Computed properties of LiInMn2Sn2 (Imma)

LiInMn2Sn2 was derived from MgMnSn (P4/nmm) by replacing Mg by In, then replacing 50% of the In by Li in an ordered pattern.

We optimised the atoms and lattice with plane-wave r2SCAN in our DFT code, keeping the symmetry. For comparison we relaxed it with the hybrid HSE06 (our DFT code) and PBEsol (our DFT code).

Computing times, on virtual CPUs of a shared AMD EPYC server
Method | k-points | One run
r2SCAN (our DFT code) | 5×5×5 | 3.4 min on 1 CPU
PBEsol (our DFT code) | 5×5×5 | 97 s on 1 CPU
r2SCAN (our DFT code, second run) | 5×5×5 | 2 min on 1 CPU
HSE06 (our DFT code) | 5×5×5 | 1.8 min on 12 CPUs
HSE12s (our DFT code) | 5×5×5 | 2.2 min on 12 CPUs
PBEsol+DMFT (w2dynamics) | 6×6×6 | not given
One run is the wall time to compute the 12-atom cell from scratch, at fixed geometry with those k-points, plus any analysis of its bands, orbitals and charges, which differs between methods. DMFT's k-points and times are for primitive cells, which can have fewer atoms, and one run covers its bands and all the iterations of its loop.

r2SCAN tends to overstate a metal's moments. The formation energy's elemental references include antiferromagnetic fcc Mn. HSE06 tends to make a metal's bands too wide and its moments too large, so a GGA is often nearer to measurement. Bulk LiInMn2Sn2 was computed with parallel spins. At its relaxed geometry under PBEsol, the lower of two antiparallel starts ends within 15 meV per magnetic atom, so the true order is left open. That test may not hold for r2SCAN, which finds much larger moments.

The crystal is orthorhombic (Imma). Its primitive cell in POSCAR format:
LiInMn2Sn2
1.0
-4.3825 4.3825 0
-4.4028 -4.4028 0
4.3926 0.0101 6.6904
Li In Mn Sn
2 2 4 4
Direct
0.9035 0.9035 0.3069
0.5965 0.0965 0.6931
0.4051 0.4051 0.3103
0.0949 0.5949 0.6898
0.0098 0 0
0.4902 0.5 0
0.0098 0.5 0
0.4902 0 0
0.1135 0.1135 0.727
0.6236 0.6236 0.7472
0.3865 0.8865 0.273
0.8764 0.3764 0.2528

At 0 K, r2SCAN finds no imaginary vibration at the zone centre.

Formation energy (eV/atom): r2SCAN gives −0.099, HSE06 gives −0.096, PBEsol gives 0.056
Spin moment per atom (μB): r2SCAN gives 1.30, HSE06 gives 1.38, PBEsol gives 0.83
Volume per atom (Å³): r2SCAN gives 21.52, HSE06 gives 22.45, PBEsol gives 18.80
Bulk modulus (GPa): PBEsol gives 42

It has no band gap in r2SCAN. It has none in HSE06 or HSE12s either. In GPAW, PBEsol gives a spin moment per atom of 0.76 μB (while in our DFT code it gives 0.83 μB). Dynamical mean-field theory (PBEsol+DMFT in w2dynamics; U = 6 eV and J = 0.76 eV on Mn d) describes the paramagnet at 600 K. Such results depend on U and J. The paramagnet is a bad metal, in which d electrons of Mn scatter too strongly to form quasiparticles, so it has no mass enhancement. It has unscreened d moments of up to 3.5 μB.